Pd2InAs (Pmn21)

This crystal was derived from Pd2InSb (Pmn21; itself made from PtSi by substitution) by replacing Sb by As.

How was it computed?
r2SCAN: meta-GGA DFT (VASP), gave the structure
PBEsol: plane-wave DFT (VASP), relaxed for itself
PET-OMAD-S: machine-learned potential, relaxed for itself

Computing times, on virtual CPUs of a shared server
Method | k-points | One run
r2SCAN (VASP) | 10×7×6 | 4.7 min on 2 CPUs
PBEsol (VASP) | 10×7×6 | 3 min on 1 CPU
MS2 (VASP) | 10×7×6 | 4.1 min on 2 CPUs
PET-OMAD-S | n/a | under 1 s on 1 CPU
One run is the wall time to compute the 8-atom cell from scratch, at fixed geometry with those k-points, plus any analysis of its bands, orbitals and charges, which differs between methods.

The density of states is a broadened average over interpolated bands, and can be 20% or more from the value at the Fermi level itself.

Where are the atoms?
The crystal is orthorhombic (Pmn21). Its primitive cell in JSON:
{"lattice_angstrom": [[3.6028, 0.0, 0.0], [0.0, 6.2624, 0.0], [0.0, 0.0, 6.3304]], "species": ["Pd", "Pd", "Pd", "Pd", "In", "In", "As", "As"], "fractional": [[0.5, 0.2149, 0.3086], [0.0, 0.2291, 0.6863], [0.5, 0.7709, 0.1863], [0.0, 0.7851, 0.8086], [0.0, 0.4517, 0.0824], [0.5, 0.5483, 0.5824], [0.5, 0.0739, 0.9227], [0.0, 0.9261, 0.4227]]}

What does the calculation predict?
Property | r2SCAN | PBEsol | PET-OMAD-S
Formation energy (eV/atom) | −0.472 | −0.460 | −0.463
Volume per atom (Å³) | 17.85 | 17.41 | 17.41
Bulk modulus (GPa) | n/a | n/a | 123
Density of states at E_F (states/eV per atom) | 0.28 | 0.28 | n/a

It has no band gap in r2SCAN.

What is known of its stability?
At 0 K, PET-OMAD-S finds no imaginary vibration in a supercell of 64 atoms.